Ta3NbW4 (Pmmm)

Ta3NbW4 was modelled from Ta3Mo5 (Pmmm; itself made from Mo by substitution) by replacing Mo by W, then replacing 20% of the W by Nb in an ordered pattern.

The geometry is from r2SCAN (VASP, 450 eV cutoff) under symmetry constraints. Values from PBEsol (GPAW), the machine-learned potential PET-OMat-S and LDA (VASP) follow a separate relaxation.

Computing times, on virtual CPUs of a shared Intel Xeon server
Method | k-points | One run
r2SCAN (VASP) | 12×9×4 | not given
r2SCAN (GPAW) | 12×9×4 | 5.6 min on 8 CPUs
PBEsol (GPAW) | 12×9×4 | 2.9 min on 6 CPUs
LDA (VASP) | 12×9×4 | not given
PET-OMat-S | n/a | under 1 s on 1 CPU
One run is the wall time to compute the 8-atom cell from scratch, at fixed geometry with those k-points, plus any analysis of its bands, orbitals and charges, which differs between methods.

The density of states is a broadened average over interpolated bands, and can be 20% or more from the value at the Fermi level itself.

The crystal is orthorhombic (Pmmm). Its primitive cell in extended XYZ format, in Å:
8
Lattice="0 -3.2253 0 0 0 4.5364 -9.2269 0 0" pbc="T T T"
Nb 0 0 0
W -6.87 -1.613 0
W -4.613 0 0
W -2.357 -1.613 0
W 0 -1.613 2.268
Ta -6.966 0 2.268
Ta -4.613 -1.613 2.268
Ta -2.261 0 2.268

Method | Formation energy (eV/atom) | Volume per atom (Å³) | Bulk modulus (GPa) | Density of states within 0.4 eV of E_F (states/eV per atom)
r2SCAN | −0.072 | 16.88 | n/a | 0.71
PBEsol | −0.074 | 16.52 | n/a | 0.71
PET-OMat-S | −0.063 | 17.11 | 231 | n/a
LDA | −0.088 | 16.25 | n/a | 0.67

It has no band gap in r2SCAN, and the states at the Fermi level are mainly W d and Ta d.

At 0 K, PET-OMat-S finds no imaginary vibration in a supercell of 64 atoms. Its r2SCAN energy of mixing from Ta3W5 and Ta3Nb5 in the Pmmm structure is −9 meV/atom.